Hexagonal LaHgGa from first principles

The starting structure is that of LaHg2 (P6/mmm), with half of the Hg replaced by Ga in one ordered arrangement.

Quantum ESPRESSO relaxed the cell in PBEsol, with GBRV 1.5 ultrasoft PBEsol pseudopotentials, cutoffs of 50 Ry for the orbitals and 400 Ry for the density, and Gaussian smearing of 0.1 eV. A copy was also relaxed with the machine-learned potential SevenNet-0 and PBE (VASP).

Computing times, on virtual CPUs of a shared server
Method | k-points | One run
PBEsol (Quantum ESPRESSO) | 9×9×9 | 78 s on 4 CPUs
PBE (VASP) | 9×9×9 | not given
rSCAN (GPAW) | 9×9×9 | not given
SevenNet-0 | n/a | under 1 s on 1 CPU
One run is the wall time to compute the 3-atom cell from scratch, at fixed geometry with those k-points, plus any analysis of its bands, orbitals and charges, which differs between methods.

A machine-learned potential finds that this structure, once disturbed, distorts and gains at least 44 meV per atom. The density of states is a broadened average over interpolated bands, and can be 20% or more from the value at the Fermi level itself. The Fermi velocity is from interpolated bands, which at times puts it 10 to 20% too low.

The crystal is hexagonal (P-6m2). Its primitive cell in extended XYZ format, in Å:
3
Lattice="4.6824 0 0 -2.3412 4.0551 0 0 0 3.8348" pbc="T T T"
Ga 2.341 1.352 1.917
La 0 0 0
Hg 0 2.703 1.917

Property | Method and value
Formation energy (eV/atom) | PBEsol gives −0.609, SevenNet-0 gives −0.573
Volume per atom (Å³) | PBEsol gives 24.27, SevenNet-0 gives 25.64, PBE gives 25.65
Density of states at E_F (states/eV per atom) | PBEsol gives 0.75, PBE gives 0.78
Mean Fermi velocity (10⁵ m/s) | PBEsol gives 4.1, PBE gives 4.1

It has no band gap in PBEsol.

At 0 K, SevenNet-0 finds almost no stiffness against one strain.